Nb2Mo2Cr6CoNi (P2/m)

This crystal was derived from Nb2Cr3Co (R-3m) by making a 1 + 1 superlattice of Nb and Ta (11-20) planes ({110} on the underlying cubic axes), then replacing 50% of the Co by Ni in an ordered pattern, then replacing Ta by Mo.

We optimised the atoms and lattice with plane-wave r2SCAN in our DFT code, keeping the symmetry. For comparison we relaxed it with the hybrid HSE06 (our DFT code) and PBEsol (our DFT code).

Computing times, on virtual CPUs of a shared AMD EPYC server
Method | k-points | One run
r2SCAN (our DFT code) | 6×7×5 | 85 s on 1 CPU
r2SCAN (VASP) | 6×7×5 | not given
PBEsol (our DFT code) | 6×7×5 | 57 s on 1 CPU
SCAN+rVV10 (VASP) | 6×7×5 | not given
r2SCAN+rVV10 (our DFT code) | 6×7×5 | 69 s on 1 CPU
HSEsol (our DFT code) | 6×7×5 | 91 s on 8 CPUs
HSE06 (our DFT code) | 6×7×5 | 1.8 min on 8 CPUs
One run is the wall time to compute the 12-atom cell from scratch, at fixed geometry with those k-points, plus any analysis of its bands, orbitals and charges, which differs between methods.

The properties listed below are for a state with no moment on Co, Cr or Ni. HSE06 tends to make a metal's bands too wide and its moments too large, so a GGA is often nearer to measurement. The density of states is a broadened average over interpolated bands, and can be 20% or more from the value at the Fermi level itself.

Property | Method and value
Formation energy (eV/atom) | r2SCAN gives 0.160, HSE06 gives 0.657, PBEsol gives −0.021
Volume per atom (Å³) | r2SCAN gives 13.00, HSE06 gives 12.79, PBEsol gives 12.78
Density of states within 0.4 eV of E_F (states/eV per atom) | r2SCAN gives 1.13, HSE06 gives 0.72, PBEsol gives 1.20

It has no band gap in r2SCAN. It has none in HSEsol or HSE06 either.

At 0 K, the machine-learned potential MACE-MPA-0 finds it unstable, with imaginary vibration at the zone centre (down to 32i cm⁻¹). In r2SCAN it is unstable against its elements.

The crystal is monoclinic (P2/m). Its primitive cell in extended XYZ format, in Å:
12
Lattice="-0.2968 4.9139 0 0 0 4.6932 6.765 -0.0463 0" pbc="T T T"
Cr 1.514 3.695 1.154
Cr 4.954 1.173 3.539
Cr 4.954 1.173 1.154
Cr 1.514 3.695 3.539
Cr -0.148 2.457 0
Cr 3.383 -0.023 2.347
Ni 0 0 0
Co 3.234 2.434 2.347
Mo 3.96 3.668 0
Mo 2.508 1.2 0
Nb 0.782 1.264 2.347
Nb 5.686 3.604 2.347